Relaxed structures: WMoCo6

Hydrostatic pressure was applied to WMoCo6. The atoms and the lattice relaxed at each pressure.

WMoCo6 (P-6m2), spin-polarized, relaxed in PBEsol (VASP):
{"group": "P-6m2", "cell": {"a": 5.04, "c": 4.035}, "sites": [["Co", "3j", 0.1712, 0.3424, 0], ["Co", "3k", 0.011, 0.5055, 0.5], ["Mo", "1b", 0, 0, 0.5], ["W", "1e", "2/3", "1/3", 0]]}

WMoCo6 (P-6m2), at 2.5 GPa, spin-polarized, relaxed in PBEsol (VASP):
{"group": "P-6m2", "cell": {"a": 5.026, "c": 4.024}, "sites": [["Co", "3j", 0.1712, 0.3425, 0], ["Co", "3k", 0.0111, 0.5055, 0.5], ["Mo", "1b", 0, 0, 0.5], ["W", "1e", "2/3", "1/3", 0]]}

WMoCo6 (P-6m2), at 5 GPa, spin-polarized, relaxed in PBEsol (VASP):
{"group": "P-6m2", "cell": {"a": 5.012, "c": 4.013}, "sites": [["Co", "3j", 0.1713, 0.3426, 0], ["Co", "3k", 0.0112, 0.5056, 0.5], ["Mo", "1b", 0, 0, 0.5], ["W", "1e", "2/3", "1/3", 0]]}

WMoCo6 (P-6m2), at 10 GPa, spin-polarized, relaxed in PBEsol (VASP):
{"group": "P-6m2", "cell": {"a": 4.987, "c": 3.993}, "sites": [["Co", "3j", 0.1714, 0.3427, 0], ["Co", "3k", 0.0114, 0.5057, 0.5], ["Mo", "1b", 0, 0, 0.5], ["W", "1e", "2/3", "1/3", 0]]}
